Relaxed structures: Mg

In pure Mg, a fraction x of the Mg atoms was replaced by Al. Every composition used one cell of 8 atoms, and the atoms and the lattice relaxed.

MgAl (Pmma), relaxed in PBE:
{"group": "Pmma", "cell": {"a": 4.906, "b": 3.009, "c": 5.224}, "sites": [["Al", "2f", 0.25, 0.5, 0.6579], ["Mg", "2e", 0.25, 0, 0.1695]]}
